Relaxed structures: Mo4AlS8

In Mo4AlS8, one S atom in 16 (3-fold site) was replaced by Br or Sb. All runs used one cell of 26 atoms, in which the atoms and the lattice relaxed.

Mo4AlS8 (started in I-4m2), spin-polarized, relaxed in PBEsol (VASP):
{"group": "F-43m", "cell": {"a": 9.663}, "sites": [["Al", "4c", 0.25, 0.25, 0.25], ["Mo", "16e", 0.1473, 0.1473, 0.6473], ["S", "16e", 0.1146, 0.1146, 0.3854], ["S", "16e", 0.1153, 0.1153, 0.8847]]}

Br substituting for S (3-fold site) in Mo4AlS8 (I-4m2), 1 in 16, spin-polarized, relaxed in r2SCAN (VASP):
26
Lattice="0 4.008 -5.6426 6.9414 0 0 0 -8.0156 -5.6422" pbc="T T T"
Mo 3.471 -4.354 -9.099
S 3.471 -1.972 -7.956
S 1.607 -4.936 -7.827
S 5.334 -4.936 -7.827
S 0 -2.127 -7.807
Mo 3.471 -6.009 -6.87
Mo 0 -0.003 -6.824
Al 3.471 -1.987 -5.677
Br 0 -3.997 -5.326
S 3.471 1.99 -5.081
S 1.864 -6.932 -4.966
S 5.078 -6.932 -4.966
S 3.471 -4.149 -4.967
S 1.604 -0.934 -4.942
S 5.337 -0.934 -4.942
S 0 1.846 -4.94
Mo 1.421 -4.812 -3.455
Mo 5.52 -4.812 -3.455
Mo 0 -2.374 -3.44
Mo 2.04 1.163 -3.437
Mo 4.901 1.163 -3.437
S 0 -0.032 -2.305
S 1.85 -2.937 -2.123
S 5.091 -2.937 -2.123
S 3.471 -0.158 -2.141
Al 0 -0.017 -0.03

Br substituting for S (3-fold site) in Mo4AlS8 (I-4m2), 1 in 16, spin-polarized, relaxed in PBEsol (VASP):
26
Lattice="0 3.9478 -5.6073 6.8375 0 0 0 -7.8958 -5.6075" pbc="T T T"
Mo 3.419 -4.304 -9.061
S 3.419 -1.958 -7.93
S 1.581 -4.863 -7.745
S 5.256 -4.863 -7.745
S 0 -2.12 -7.743
Mo 3.419 -5.926 -6.763
Mo 0 0.002 -6.763
Al 3.419 -1.958 -5.649
Br 0 -3.943 -5.295
S 3.419 1.965 -5.128
S 1.856 -6.824 -4.914
S 4.982 -6.824 -4.914
S 3.419 -4.113 -4.912
S 1.558 -0.901 -4.909
S 5.279 -0.901 -4.909
S 0 1.797 -4.91
Mo 1.414 -4.754 -3.438
Mo 5.424 -4.754 -3.438
Mo 0 -2.318 -3.43
Mo 2.017 1.157 -3.44
Mo 4.821 1.157 -3.44
S 0 -0.016 -2.324
S 1.843 -2.879 -2.108
S 4.994 -2.879 -2.108
S 3.419 -0.16 -2.112
Al 0 -0.015 -0.049

Sb substituting for S (3-fold site) in Mo4AlS8 (I-4m2), 1 in 16, spin-polarized, relaxed in r2SCAN (VASP):
26
Lattice="0 4.0581 -5.6231 6.9557 0 0 0 -8.0622 -5.5841" pbc="T T T"
Mo 3.478 -4.387 -8.996
S 3.478 -2.029 -7.87
S 1.65 -4.985 -7.673
S 5.306 -4.985 -7.673
S 0 -2.122 -7.721
Mo 0 0.05 -6.823
Mo 3.478 -6.064 -6.724
Al 3.478 -2.006 -5.604
Sb 0 -3.996 -5.443
S 3.478 2.059 -5.119
S 1.869 -7.017 -4.876
S 5.086 -7.017 -4.876
S 3.478 -4.183 -4.884
S 1.62 -0.878 -4.936
S 5.335 -0.878 -4.936
S 0 1.89 -4.935
Mo 1.441 -4.906 -3.405
Mo 5.514 -4.906 -3.405
Mo 0 -2.292 -3.449
Mo 2.081 1.214 -3.44
Mo 4.875 1.214 -3.44
S 0 0.049 -2.303
S 1.845 -2.947 -2.174
S 5.111 -2.947 -2.174
S 3.478 -0.126 -2.124
Al 0 -0.024 -0.038

Sb substituting for S (3-fold site) in Mo4AlS8 (I-4m2), 1 in 16, spin-polarized, relaxed in PBEsol (VASP):
26
Lattice="0 3.9801 -5.5339 6.8985 0 0 0 -7.9681 -5.5394" pbc="T T T"
Mo 3.449 -4.341 -8.914
S 3.449 -2.034 -7.797
S 1.611 -4.931 -7.613
S 5.287 -4.931 -7.613
S 0 -2.129 -7.642
Mo 3.449 -5.999 -6.661
Mo 0 0.02 -6.718
Al 3.449 -1.986 -5.531
Sb 0 -3.987 -5.391
S 3.449 2.002 -5.066
S 1.577 -0.887 -4.86
S 5.321 -0.887 -4.86
S 0 1.817 -4.853
S 1.879 -6.909 -4.836
S 5.02 -6.909 -4.836
S 3.449 -4.162 -4.844
Mo 1.474 -4.83 -3.373
Mo 5.424 -4.83 -3.373
Mo 0 -2.29 -3.38
Mo 2.042 1.168 -3.397
Mo 4.856 1.168 -3.397
S 0 0.037 -2.293
S 1.87 -2.896 -2.122
S 5.029 -2.896 -2.122
S 3.449 -0.163 -2.089
Al 0 -0.007 -0.027
